Relaxed structures: Si5C

One point defect at a time was put into Si5C: C vacancy; Si vacancy (site 5 of 5); F interstitial. The perfect cell has 60 atoms. Its lattice was held, and the atoms relaxed.

Si5C (Cmc21), relaxed in r2SCAN:
{"group": "Cmc2_1", "cell": {"a": 3.563, "b": 9.81, "c": 12.233}, "sites": [["C", "4a", 0, 0.2456, 0.9439], ["Si", "4a", 0, 0.0279, 0.5926], ["Si", "4a", 0, 0.0517, 0.913], ["Si", "4a", 0, 0.2454, 0.5303], ["Si", "4a", 0, 0.4137, 0.8562], ["Si", "4a", 0, 0.4163, 0.664]]}

Si5C (Cmc21), relaxed in PBEsol:
{"group": "Cmc2_1", "cell": {"a": 3.545, "b": 9.803, "c": 12.184}, "sites": [["C", "4a", 0, 0.2442, 0.9435], ["Si", "4a", 0, 0.0308, 0.5936], ["Si", "4a", 0, 0.0509, 0.9139], ["Si", "4a", 0, 0.248, 0.5281], ["Si", "4a", 0, 0.4114, 0.8566], ["Si", "4a", 0, 0.4161, 0.6642]]}

A neutral C vacancy in Si5C (Cmc21), 60-atom cell, relaxed in r2SCAN:
59
Lattice="0 -9.8102 0 -8.9077 -4.9051 0 0 0 -12.2332" pbc="T T T"
C -7.126 -12.278 -11.535
C -5.341 -7.365 -11.538
C -1.798 -7.359 -11.546
C -3.547 -2.454 -11.546
C -0.003 -2.46 -11.538
Si -7.126 -10.383 -11.16
Si -3.559 -10.364 -11.196
Si -1.786 -5.459 -11.196
Si -5.321 -5.462 -11.124
Si -0.024 -0.557 -11.124
Si -5.341 -9.035 -10.495
Si -1.81 -8.99 -10.452
Si -7.126 -4.11 -10.469
Si -3.535 -4.085 -10.452
Si -0.004 -4.13 -10.495
Si -8.905 -9.042 -8.176
Si -5.347 -9.042 -8.176
Si -1.852 -8.95 -8.105
Si -7.126 -4.029 -8.128
Si -3.492 -4.045 -8.105
Si -5.305 -5.133 -7.302
Si -0.039 -0.228 -7.302
Si -3.607 -10.12 -7.223
Si -1.737 -5.214 -7.223
Si -7.126 -9.787 -6.889
Si -4.998 -7.281 -6.713
Si -0.347 -2.376 -6.713
Si -7.126 -12.12 -6.44
Si -1.722 -7.336 -6.427
Si -3.622 -2.431 -6.427
Si -7.126 -7.653 -5.671
C -8.872 -12.369 -5.398
C -5.381 -12.369 -5.398
C -3.458 -7.417 -5.434
C -1.887 -2.512 -5.434
Si -0.027 -9.365 -5.061
Si -5.317 -4.46 -5.061
Si -3.791 -9.321 -5.03
Si -1.554 -4.416 -5.03
Si -1.906 -10.676 -4.362
Si -3.438 -5.771 -4.362
Si -8.508 -10.808 -4.306
Si -5.744 -10.808 -4.306
Si -7.126 -5.72 -4.206
Si -8.893 -10.705 -1.991
Si -5.36 -10.705 -1.991
Si -1.784 -10.689 -2.015
Si -3.56 -5.784 -2.015
Si -7.126 -5.709 -1.898
Si -3.568 -9.586 -1.163
Si -1.776 -4.681 -1.163
Si -7.126 -9.577 -1.11
Si -0.041 -9.577 -1.083
Si -5.303 -4.672 -1.083
Si -3.566 -7.458 -0.375
Si -1.778 -2.553 -0.375
Si -5.344 -12.353 -0.343
Si -7.126 -7.446 -0.346
Si 0 -7.448 -0.343

A neutral C vacancy in Si5C (Cmc21), 60-atom cell, relaxed in PBEsol:
59
Lattice="0 -9.8031 0 -8.8614 -4.9016 0 0 0 -12.1843" pbc="T T T"
C -7.089 -12.254 -11.491
C -5.313 -7.344 -11.483
C -1.79 -7.336 -11.498
C -3.527 -2.434 -11.498
C -0.004 -2.442 -11.483
Si -3.54 -10.343 -11.169
Si -1.777 -5.442 -11.169
Si -7.089 -10.365 -11.129
Si -5.288 -5.448 -11.085
Si -0.029 -0.546 -11.085
Si -5.313 -9.006 -10.456
Si -0.003 -4.104 -10.456
Si -1.803 -8.957 -10.416
Si -7.089 -4.087 -10.442
Si -3.513 -4.056 -10.416
Si -8.84 -9.055 -8.139
Si -5.338 -9.055 -8.139
Si -1.851 -8.941 -8.076
Si -7.089 -4.044 -8.106
Si -3.466 -4.039 -8.076
Si -5.272 -5.159 -7.285
Si -0.045 -0.258 -7.285
Si -3.589 -10.139 -7.197
Si -1.728 -5.238 -7.197
Si -7.089 -9.813 -6.8
Si -4.95 -7.307 -6.668
Si -0.366 -2.406 -6.668
Si -7.089 -12.155 -6.41
Si -1.701 -7.358 -6.374
Si -3.616 -2.456 -6.374
Si -7.089 -7.665 -5.633
C -8.819 -12.379 -5.372
C -5.359 -12.379 -5.372
C -3.426 -7.433 -5.394
C -1.891 -2.532 -5.394
Si -0.029 -9.374 -5.043
Si -3.785 -9.326 -5.006
Si -5.288 -4.473 -5.043
Si -1.532 -4.424 -5.006
Si -1.908 -10.685 -4.354
Si -3.409 -5.784 -4.354
Si -8.44 -10.793 -4.319
Si -5.739 -10.793 -4.319
Si -7.089 -5.736 -4.189
Si -8.846 -10.692 -2.004
Si -5.333 -10.692 -2.004
Si -1.775 -10.683 -2.013
Si -3.541 -5.781 -2.013
Si -7.089 -5.695 -1.884
Si -3.552 -9.55 -1.181
Si -1.765 -4.649 -1.181
Si -7.089 -9.542 -1.122
Si -0.05 -9.541 -1.088
Si -5.267 -4.64 -1.088
Si -3.549 -7.429 -0.352
Si -1.768 -2.527 -0.352
Si -5.315 -12.314 -0.328
Si -7.089 -7.417 -0.32
Si -0.002 -7.412 -0.328

A neutral Si vacancy (site 5 of 5) in Si5C (Cmc21), 60-atom cell, relaxed in r2SCAN:
59
Lattice="0 -9.8102 0 -8.9077 -4.9051 0 0 0 -12.2332" pbc="T T T"
C -7.126 -12.209 -11.564
C -8.896 -7.289 -11.538
C -5.356 -7.289 -11.538
C -1.779 -7.298 -11.519
C -3.566 -2.393 -11.519
Si -7.126 -10.308 -11.208
Si -5.344 -5.381 -11.157
Si 0 -0.476 -11.157
Si -3.572 -10.299 -11.131
Si -1.772 -5.394 -11.131
Si -8.888 -8.932 -10.439
Si -5.365 -8.932 -10.439
Si -1.786 -8.949 -10.438
Si -7.126 -4.011 -10.445
Si -3.558 -4.044 -10.438
Si -7.126 -13.639 -8.075
Si -8.402 -9.055 -8.135
Si -5.851 -9.055 -8.135
Si -1.935 -9.067 -8.094
Si -3.409 -4.162 -8.094
Si -3.873 -10.13 -7.332
Si -1.472 -5.225 -7.332
Si -8.891 -5.146 -7.299
Si -5.362 -5.146 -7.299
Si -8.808 -7.338 -6.547
Si -5.444 -7.338 -6.547
Si -1.8 -7.335 -6.499
Si -3.545 -2.43 -6.499
Si -7.126 -11.862 -6.28
C -7.126 -7.529 -5.456
C -3.613 -7.407 -5.508
C -1.732 -2.502 -5.508
C -5.294 -12.336 -5.359
C -0.051 -7.431 -5.359
Si -8.891 -14.243 -5.07
Si -7.126 -9.52 -5.066
Si -3.603 -9.321 -5.148
Si -5.362 -4.433 -5.07
Si -1.741 -4.416 -5.148
Si -1.787 -10.672 -4.421
Si -3.558 -5.767 -4.421
Si -5.291 -10.706 -4.296
Si -7.126 -5.843 -4.347
Si -0.053 -5.801 -4.296
Si -5.331 -10.61 -1.968
Si -1.796 -10.626 -2.035
Si -7.126 -5.71 -2.001
Si -3.548 -5.721 -2.035
Si -0.013 -5.705 -1.968
Si -7.126 -9.502 -1.155
Si -3.55 -9.52 -1.099
Si -0.015 -9.529 -1.14
Si -5.329 -4.624 -1.14
Si -1.795 -4.615 -1.099
Si -5.34 -12.304 -0.36
Si -7.126 -7.378 -0.36
Si -3.562 -7.378 -0.358
Si -0.004 -7.399 -0.36
Si -1.783 -2.473 -0.358

A neutral Si vacancy (site 5 of 5) in Si5C (Cmc21), 60-atom cell, relaxed in PBEsol:
59
Lattice="0 -9.8031 0 -8.8614 -4.9016 0 0 0 -12.1843" pbc="T T T"
C -7.089 -12.189 -11.513
C -8.852 -7.274 -11.478
C -5.326 -7.274 -11.478
C -1.768 -7.28 -11.462
C -3.548 -2.379 -11.462
Si -7.089 -10.293 -11.166
Si -3.557 -10.286 -11.081
Si -5.315 -5.371 -11.116
Si -1.759 -5.384 -11.081
Si -0.002 -0.47 -11.116
Si -8.84 -8.904 -10.384
Si -5.338 -8.904 -10.384
Si -1.776 -8.923 -10.396
Si -7.089 -3.991 -10.409
Si -3.541 -4.021 -10.396
Si -8.34 -9.08 -8.082
Si -5.838 -9.08 -8.082
Si -1.927 -9.069 -8.059
Si -3.39 -4.168 -8.059
Si -7.089 -13.621 -8.047
Si -3.859 -10.15 -7.324
Si -8.836 -5.169 -7.293
Si -5.343 -5.169 -7.293
Si -1.458 -5.249 -7.324
Si -8.766 -7.355 -6.502
Si -5.413 -7.355 -6.502
Si -1.791 -7.35 -6.455
Si -3.526 -2.449 -6.455
Si -7.089 -11.857 -6.269
C -3.602 -7.411 -5.488
C -1.715 -2.509 -5.488
C -7.089 -7.527 -5.418
C -5.267 -12.334 -5.348
C -0.05 -7.432 -5.348
Si -8.835 -14.236 -5.066
Si -7.089 -9.509 -5.09
Si -3.58 -9.321 -5.148
Si -5.343 -4.432 -5.066
Si -1.737 -4.42 -5.148
Si -1.773 -10.679 -4.416
Si -3.544 -5.778 -4.416
Si -5.265 -10.711 -4.29
Si -7.089 -5.859 -4.331
Si -0.052 -5.809 -4.29
Si -5.302 -10.601 -1.964
Si -1.79 -10.624 -2.034
Si -7.089 -5.704 -1.992
Si -3.526 -5.723 -2.034
Si -0.015 -5.699 -1.964
Si -7.089 -9.471 -1.16
Si -3.529 -9.493 -1.094
Si -0.021 -9.503 -1.144
Si -5.296 -4.601 -1.144
Si -1.788 -4.591 -1.094
Si -5.311 -12.275 -0.335
Si -7.089 -7.353 -0.331
Si -3.541 -7.35 -0.329
Si -0.006 -7.374 -0.335
Si -1.775 -2.449 -0.329

A neutral F interstitial in Si5C (Cmc21), 60-atom cell, relaxed in r2SCAN:
61
Lattice="0 -9.8102 0 -8.9077 -4.9051 0 0 0 -12.2332" pbc="T T T"
C -7.154 -12.252 -11.537
C -5.366 -7.346 -11.544
C -1.811 -7.347 -11.537
C -0.029 -2.459 -11.525
C -3.599 -2.441 -11.544
Si -7.156 -10.356 -11.156
Si -3.59 -10.351 -11.168
Si -1.811 -5.451 -11.156
Si -5.376 -5.446 -11.168
Si -0.029 -0.565 -11.129
Si -5.368 -8.977 -10.466
Si -1.805 -8.988 -10.456
Si -7.161 -4.083 -10.456
Si -3.598 -4.072 -10.466
Si -0.029 -4.087 -10.451
Si -5.356 -8.95 -8.125
Si -1.791 -8.986 -8.115
Si -7.174 -4.081 -8.116
Si -3.61 -4.045 -8.125
Si -0.029 -4.043 -8.112
Si -7.14 -10.047 -7.264
Si -1.825 -5.142 -7.264
Si -3.586 -10.054 -7.231
Si -5.379 -5.149 -7.231
Si -0.029 -0.184 -7.112
Si -7.182 -12.18 -6.527
Si -5.359 -7.282 -6.484
Si -1.785 -7.275 -6.527
Si -3.607 -2.376 -6.484
Si -0.029 -2.351 -6.493
C -0.029 -7.305 -5.542
C -5.386 -12.279 -5.428
C -7.137 -7.377 -5.437
C -3.58 -7.373 -5.428
C -1.829 -2.472 -5.437
Si -7.146 -9.264 -5.069
Si -1.82 -4.358 -5.069
Si -3.571 -9.273 -5.038
Si -5.395 -4.368 -5.038
Si -0.029 -9.146 -4.832
Si -0.029 -5.714 -4.394
Si -1.786 -10.679 -4.345
Si -5.373 -10.647 -4.346
Si -7.18 -5.775 -4.345
Si -3.593 -5.741 -4.346
F -0.029 -8.478 -3.274
Si -1.805 -10.689 -1.992
Si -5.375 -10.649 -1.998
Si -7.161 -5.784 -1.992
Si -0.029 -5.765 -2.028
Si -3.591 -5.744 -1.998
Si -7.169 -9.57 -1.117
Si -3.579 -9.566 -1.128
Si -0.029 -9.598 -1.076
Si -5.387 -4.661 -1.128
Si -1.797 -4.665 -1.117
Si -5.38 -12.338 -0.369
Si -7.152 -7.44 -0.358
Si -3.585 -7.433 -0.369
Si -0.029 -7.445 -0.37
Si -1.814 -2.535 -0.358

A neutral F interstitial in Si5C (Cmc21), 60-atom cell, relaxed in PBEsol:
61
Lattice="0 -9.8031 0 -8.8614 -4.9016 0 0 0 -12.1843" pbc="T T T"
C -7.118 -12.23 -11.487
C -5.338 -7.328 -11.495
C -1.801 -7.329 -11.487
C -3.581 -2.426 -11.495
C -0.029 -2.445 -11.474
Si -7.119 -10.341 -11.117
Si -3.57 -10.336 -11.134
Si -5.349 -5.434 -11.134
Si -1.801 -5.439 -11.118
Si -0.029 -0.558 -11.098
Si -5.339 -8.953 -10.432
Si -1.794 -8.965 -10.424
Si -7.125 -4.063 -10.424
Si -3.58 -4.052 -10.432
Si -0.029 -4.067 -10.413
Si -1.78 -8.984 -8.089
Si -5.327 -8.942 -8.097
Si -7.14 -4.082 -8.089
Si -3.592 -4.04 -8.097
Si -0.029 -4.042 -8.081
Si -7.101 -10.065 -7.247
Si -3.568 -10.071 -7.212
Si -5.351 -5.169 -7.212
Si -1.819 -5.163 -7.246
Si -0.029 -0.199 -7.071
Si -7.134 -12.196 -6.48
Si -1.785 -7.295 -6.48
Si -5.33 -7.299 -6.436
Si -3.589 -2.397 -6.436
Si -0.029 -2.373 -6.444
C -0.029 -7.312 -5.514
C -5.36 -12.284 -5.403
C -7.102 -7.384 -5.414
C -3.56 -7.382 -5.403
C -1.818 -2.483 -5.414
Si -7.107 -9.266 -5.055
Si -1.812 -4.364 -5.055
Si -3.551 -9.276 -5.023
Si -5.369 -4.374 -5.023
Si -0.029 -9.137 -4.808
Si -0.029 -5.727 -4.384
Si -5.344 -10.656 -4.336
Si -1.773 -10.685 -4.335
Si -7.146 -5.784 -4.335
Si -3.575 -5.754 -4.336
F -0.027 -8.472 -3.227
Si -1.796 -10.687 -1.989
Si -5.347 -10.639 -1.993
Si -7.123 -5.785 -1.989
Si -0.029 -5.767 -2.026
Si -3.573 -5.738 -1.993
Si -0.029 -9.563 -1.093
Si -7.135 -9.54 -1.123
Si -3.557 -9.533 -1.137
Si -5.362 -4.632 -1.137
Si -1.785 -4.639 -1.123
Si -5.353 -12.306 -0.346
Si -7.117 -7.414 -0.332
Si -3.567 -7.404 -0.346
Si -0.029 -7.417 -0.345
Si -1.803 -2.512 -0.332
